SnGeBi2Sb2Te8 (C2/m)

SnGeBi2Sb2Te8 was modelled from SnBiSbTe4 (C2/m; itself made from SnSb2Te4 by substitution) by replacing 50% of the Sn by Ge in an ordered pattern.

We optimised the atoms and lattice with plane-wave rev-vdW-DF2 in VASP, keeping the symmetry. We then ran the hybrid HSE06@PBE (GPAW) and GLLB-SC (GPAW) on the result.

Computing times, on virtual CPUs of a shared server
Method | k-points | One run
rev-vdW-DF2 (VASP) | 6×3×6 | not given
GLLB-SC (GPAW) | 6×3×6 | 14 min on 6 CPUs
HSE06@PBE (GPAW) | 3×2×3 | 23 min on 6 CPUs
One run is the wall time to compute the 14-atom cell from scratch, at fixed geometry with those k-points, plus any analysis of its bands, orbitals and charges, which differs between methods.

The HSE06@PBE k-mesh misses a band edge, which was reached by a step of 0.22 eV along the rev-vdW-DF2 bands. Spin-orbit coupling is left out of the properties listed below, though the crystal holds Bi and Te.

The crystal is monoclinic (C2/m). Its primitive cell in POSCAR format:
SnGeBi2Sb2Te8
1.0
0 4.3634 0
-0.6783 0 7.5489
13.8395 -2.1817 -0.0614
Ge Sn Sb Te Bi
1 1 2 8 2
Direct
0 0 0
0.5 0.5 0
0.6389 0.2131 0.2778
0.3611 0.7869 0.7222
0.2999 0.4373 0.5998
0.2009 0.0723 0.4017
0.0658 0.3435 0.1316
0.4371 0.1335 0.8741
0.7991 0.9277 0.5983
0.7001 0.5627 0.4002
0.5629 0.8665 0.1259
0.9342 0.6565 0.8684
0.8628 0.2861 0.7257
0.1372 0.7139 0.2743

Sn has 6 Te at 3.14 to 3.15 Å; Ge has 6 Te at 3.02 to 3.03 Å; Bi has 6 Te at 3.08 to 3.28 Å.

Property | Method and value
Band gap (eV) | rev-vdW-DF2 gives 0.21, HSE06@PBE gives 0.42, GLLB-SC gives 0.50
Formation energy (eV/atom) | rev-vdW-DF2 gives −0.182
Volume per atom (Å³) | rev-vdW-DF2 gives 32.55

The rev-vdW-DF2 gap is so narrow that the bands may be crossed or inverted.